NaCrSi2O6 (C2/c)

The starting structure is Materials Project mp-19367.

VASP relaxed the atoms and the lattice in PBE+U, with PBE PAW potentials (O, Na_pv, Si, Cr_pv), a 520 eV cutoff, Gaussian smearing of 0.05 eV, U = 3.7 eV on Cr d and 4×4×5 k-points along the computed cell's own vectors. r2SCAN was run once at that geometry, with no U, from the same starting spins. Its potential for Cr has the 3p shell in the core. The spins are collinear and spin–orbit coupling is left out, so no moment has an orbital part. An atom's moment is the part within a sphere round it, so the atoms' moments needn't add up to the cell's. In a test, such moments on V to Ni lay typically 0.2 to 0.4 μB from measured ordered moments. In a test, a search of spin orders like the one below ended with antiparallel spins for three in four known antiferromagnets, and with parallel ones for seven in eight ferromagnets.

Computing times, on virtual CPUs of a shared Intel Xeon server
Method | k-points | Work | Runs | Total CPU time
PBE+U (VASP) | 4×4×5 | 1 cell of 20 atoms, relaxed | 3 | 35 min
r2SCAN (VASP) | 4×4×5 | 1 cell of 20 atoms, fixed geometry | 1 | 41 min
A total includes any relaxation, mostly from another method's geometry, and further runs for band edges, spin states, other properties or references, whose cells and meshes can differ.

The PBE+U formation energy is against the pure elements, each relaxed by the same method but with no U on Cr. It includes the fitted corrections of Wang et al. (2021) that the Materials Project uses: −0.687 eV for each O and −1.999 eV for each Cr. In a test on known compounds, such values lay typically 0.05 eV per atom from measured enthalpies, and over 0.18 in one case of ten. It doesn't show whether the crystal is stable against other compounds.

Net spin moment of the 20-atom cell: PBE+U gives 6.00 μB, r2SCAN gives 6.00 μB
Formation energy: PBE+U gives −2.897 eV/atom
Volume: PBE+U gives 10.99 Å³ per atom

In PBE+U the state given has parallel spins, and a gap at the computed k-points. Its spins started with sizes of 4 μB on Cr. The crystal was first relaxed from a start with parallel spins, and one other pattern of signs was then tried at that geometry. The first state is the one given. The other had antiparallel spins that cancel, and lay 1 meV per atom of Cr above it. So small a difference leaves the true order open. The relaxation kept the symmetry of the atoms and their starting spins. Any distortions of under 0.02 Å were then averaged out.

The crystal is monoclinic, C2/c (No. 15), with a = 9.742 Å, b = 8.850 Å, c = 5.351 Å, β = 107.7°. These and the sites are of the conventional cell, and the computed one has 20 atoms.

Element | Site | Position | Spin moment in PBE+U (μB) | Spin moment in r2SCAN (μB)
O | 8f | 0.3519, 0.0084, 0.5106 | 0.00 | 0.00
O | 8f | 0.1394, 0.2431, 0.1957 | 0.00 | 0.02
O | 8f | 0.1141, 0.0796, 0.6380 | −0.02 | −0.01
Na | 4e | 0, 0.7009, 1/4 | 0.00 | 0.00
Si | 8f | 0.2078, 0.4090, 0.2654 | 0.00 | 0.00
Cr | 4e | 0, 0.0936, 1/4 | 2.92 | 2.87

The measured ordered moment of Cr is 2.3 μB (quoted by Janson et al., 2014; it includes the orbital moment), while PBE+U gives 2.92 μB.